Relaxed structures: Hf2Ge

In Hf2Ge, one Hf atom in 16 was replaced by Mg, Sb or La. All runs used one cell of 24 atoms, in which the atoms and the lattice relaxed.

Mg substituting for Hf in Hf2Ge (I4/mcm), 1 in 16, relaxed in r2SCAN:
{"group": "Imm2", "cell": {"a": 9.374, "b": 10.58, "c": 9.316}, "sites": [["Ge", "8e", 0.2483, 0.1263, 0.7504], ["Ge", "8e", 0.2494, 0.3752, 0.7511], ["Hf", "2a", 0, 0, 0.1556], ["Hf", "2a", 0, 0, 0.8435], ["Hf", "2b", 0, 0.5, 0.8397], ["Hf", "4c", 0.1534, 0, 0.4995], ["Hf", "4c", 0.1563, 0.5, 0.5016], ["Hf", "4d", 0, 0.2489, 0.344], ["Hf", "4d", 0, 0.2516, 0.6553], ["Hf", "8e", 0.1553, 0.2487, 0.9998], ["Mg", "2b", 0, 0.5, 0.1553]]}

Mg substituting for Hf in Hf2Ge (I4/mcm), 1 in 16, relaxed in PBEsol:
{"group": "Imm2", "cell": {"a": 9.291, "b": 10.514, "c": 9.255}, "sites": [["Ge", "8e", 0.2481, 0.1263, 0.7508], ["Ge", "8e", 0.2494, 0.3751, 0.7509], ["Hf", "2a", 0, 0, 0.1559], ["Hf", "2a", 0, 0, 0.8438], ["Hf", "2b", 0, 0.5, 0.8391], ["Hf", "4c", 0.1539, 0, 0.4994], ["Hf", "4c", 0.1566, 0.5, 0.5016], ["Hf", "4d", 0, 0.2485, 0.3443], ["Hf", "4d", 0, 0.2516, 0.655], ["Hf", "8e", 0.1554, 0.2488, 0.9999], ["Mg", "2b", 0, 0.5, 0.1547]]}

Mg substituting for Hf in Hf2Ge (I4/mcm), 1 in 16, relaxed in HSE06:
{"group": "Imm2", "cell": {"a": 9.428, "b": 10.574, "c": 9.34}, "sites": [["Ge", "8e", 0.2478, 0.1264, 0.7503], ["Ge", "8e", 0.2493, 0.3752, 0.7514], ["Hf", "2a", 0, 0, 0.1552], ["Hf", "2a", 0, 0, 0.8433], ["Hf", "2b", 0, 0.5, 0.8405], ["Hf", "4c", 0.1523, 0, 0.4994], ["Hf", "4c", 0.1555, 0.5, 0.5017], ["Hf", "4d", 0, 0.2493, 0.3435], ["Hf", "4d", 0, 0.2517, 0.6554], ["Hf", "8e", 0.1549, 0.2486, 0.9999], ["Mg", "2b", 0, 0.5, 0.1551]]}

Mg substituting for Hf in Hf2Ge (I4/mcm), 1 in 16, relaxed in HSE12s:
{"group": "Imm2", "cell": {"a": 9.436, "b": 10.581, "c": 9.348}, "sites": [["Ge", "8e", 0.2478, 0.1263, 0.7502], ["Ge", "8e", 0.2493, 0.3752, 0.7513], ["Hf", "2a", 0, 0, 0.1553], ["Hf", "2a", 0, 0, 0.8431], ["Hf", "2b", 0, 0.5, 0.8405], ["Hf", "4c", 0.1525, 0, 0.4995], ["Hf", "4c", 0.1557, 0.5, 0.5017], ["Hf", "4d", 0, 0.2494, 0.3433], ["Hf", "4d", 0, 0.2517, 0.6556], ["Hf", "8e", 0.1551, 0.2486, 0.9999], ["Mg", "2b", 0, 0.5, 0.1552]]}

Sb substituting for Hf in Hf2Ge (I4/mcm), 1 in 16, relaxed in r2SCAN:
{"group": "Imm2", "cell": {"a": 9.503, "b": 10.566, "c": 9.234}, "sites": [["Ge", "8e", 0.2375, 0.1291, 0.7541], ["Ge", "8e", 0.2499, 0.1245, 0.2514], ["Hf", "2a", 0, 0, 0.1581], ["Hf", "2a", 0, 0, 0.8461], ["Hf", "2b", 0, 0.5, 0.8336], ["Hf", "4c", 0.1521, 0, 0.5007], ["Hf", "4c", 0.157, 0.5, 0.5004], ["Hf", "4d", 0, 0.2527, 0.3385], ["Hf", "4d", 0, 0.2545, 0.6543], ["Hf", "8e", 0.1557, 0.2523, 0.0035], ["Sb", "2b", 0, 0.5, 0.1384]]}

Sb substituting for Hf in Hf2Ge (I4/mcm), 1 in 16, relaxed in PBEsol:
{"group": "Imm2", "cell": {"a": 9.423, "b": 10.494, "c": 9.175}, "sites": [["Ge", "8e", 0.2379, 0.1288, 0.7543], ["Ge", "8e", 0.2497, 0.1245, 0.251], ["Hf", "2a", 0, 0, 0.1584], ["Hf", "2a", 0, 0, 0.8469], ["Hf", "2b", 0, 0.5, 0.8332], ["Hf", "4c", 0.1522, 0, 0.5004], ["Hf", "4c", 0.1566, 0.5, 0.5001], ["Hf", "4d", 0, 0.2524, 0.3392], ["Hf", "4d", 0, 0.2543, 0.6545], ["Hf", "8e", 0.1556, 0.2527, 0.0032], ["Sb", "2b", 0, 0.5, 0.1392]]}

Sb substituting for Hf in Hf2Ge (I4/mcm), 1 in 16, relaxed in HSE06:
{"group": "Imm2", "cell": {"a": 9.533, "b": 10.567, "c": 9.257}, "sites": [["Ge", "8e", 0.2378, 0.1289, 0.7537], ["Ge", "8e", 0.2499, 0.3755, 0.7517], ["Hf", "2a", 0, 0, 0.1574], ["Hf", "2a", 0, 0, 0.8458], ["Hf", "2b", 0, 0.5, 0.8348], ["Hf", "4c", 0.1523, 0, 0.5006], ["Hf", "4c", 0.157, 0.5, 0.5007], ["Hf", "4d", 0, 0.2528, 0.3384], ["Hf", "4d", 0, 0.2543, 0.6543], ["Hf", "8e", 0.1556, 0.2519, 0.0035], ["Sb", "2b", 0, 0.5, 0.1383]]}

Sb substituting for Hf in Hf2Ge (I4/mcm), 1 in 16, relaxed in HSE12s:
{"group": "Imm2", "cell": {"a": 9.539, "b": 10.572, "c": 9.266}, "sites": [["Ge", "8e", 0.2379, 0.1289, 0.7537], ["Ge", "8e", 0.2499, 0.3755, 0.7517], ["Hf", "2a", 0, 0, 0.1576], ["Hf", "2a", 0, 0, 0.8455], ["Hf", "2b", 0, 0.5, 0.835], ["Hf", "4c", 0.1524, 0, 0.5006], ["Hf", "4c", 0.1572, 0.5, 0.5008], ["Hf", "4d", 0, 0.253, 0.3381], ["Hf", "4d", 0, 0.2543, 0.6545], ["Hf", "8e", 0.1558, 0.252, 0.0035], ["Sb", "2b", 0, 0.5, 0.1384]]}

La substituting for Hf in Hf2Ge (I4/mcm), 1 in 16, relaxed in r2SCAN:
{"group": "Imm2", "cell": {"a": 9.52, "b": 10.689, "c": 9.3}, "sites": [["Ge", "8e", 0.2417, 0.1282, 0.7492], ["Ge", "8e", 0.2493, 0.3758, 0.753], ["Hf", "2a", 0, 0, 0.1574], ["Hf", "2a", 0, 0, 0.8446], ["Hf", "2b", 0, 0.5, 0.8415], ["Hf", "4c", 0.1512, 0, 0.4996], ["Hf", "4c", 0.1559, 0.5, 0.5022], ["Hf", "4d", 0, 0.2497, 0.3429], ["Hf", "4d", 0, 0.2539, 0.6563], ["Hf", "8e", 0.1561, 0.2435, 0.9993], ["La", "2b", 0, 0.5, 0.1485]]}

La substituting for Hf in Hf2Ge (I4/mcm), 1 in 16, relaxed in PBEsol:
{"group": "Imm2", "cell": {"a": 9.44, "b": 10.608, "c": 9.231}, "sites": [["Ge", "8e", 0.2418, 0.1278, 0.7493], ["Ge", "8e", 0.2494, 0.3757, 0.7529], ["Hf", "2a", 0, 0, 0.1578], ["Hf", "2a", 0, 0, 0.8452], ["Hf", "2b", 0, 0.5, 0.8405], ["Hf", "4c", 0.1513, 0, 0.4995], ["Hf", "4c", 0.1558, 0.5, 0.5018], ["Hf", "4d", 0, 0.25, 0.3427], ["Hf", "4d", 0, 0.254, 0.6563], ["Hf", "8e", 0.1561, 0.2439, 0.9995], ["La", "2b", 0, 0.5, 0.1486]]}

La substituting for Hf in Hf2Ge (I4/mcm), 1 in 16, relaxed in HSE06:
{"group": "Imm2", "cell": {"a": 9.546, "b": 10.684, "c": 9.339}, "sites": [["Ge", "8e", 0.2425, 0.1279, 0.749], ["Ge", "8e", 0.2491, 0.3758, 0.7529], ["Hf", "2a", 0, 0, 0.1569], ["Hf", "2a", 0, 0, 0.8443], ["Hf", "2b", 0, 0.5, 0.8428], ["Hf", "4c", 0.1513, 0, 0.4995], ["Hf", "4c", 0.1554, 0.5, 0.5023], ["Hf", "4d", 0, 0.2494, 0.3435], ["Hf", "4d", 0, 0.2534, 0.6563], ["Hf", "8e", 0.1559, 0.2432, 0.9991], ["La", "2b", 0, 0.5, 0.1487]]}

La substituting for Hf in Hf2Ge (I4/mcm), 1 in 16, relaxed in HSE12s:
{"group": "Imm2", "cell": {"a": 9.556, "b": 10.692, "c": 9.349}, "sites": [["Ge", "8e", 0.2424, 0.128, 0.749], ["Ge", "8e", 0.2492, 0.3759, 0.7528], ["Hf", "2a", 0, 0, 0.157], ["Hf", "2a", 0, 0, 0.8441], ["Hf", "2b", 0, 0.5, 0.8425], ["Hf", "4c", 0.1515, 0, 0.4995], ["Hf", "4c", 0.1556, 0.5, 0.5024], ["Hf", "4d", 0, 0.2494, 0.3433], ["Hf", "4d", 0, 0.2534, 0.6566], ["Hf", "8e", 0.1561, 0.2433, 0.9991], ["La", "2b", 0, 0.5, 0.1491]]}
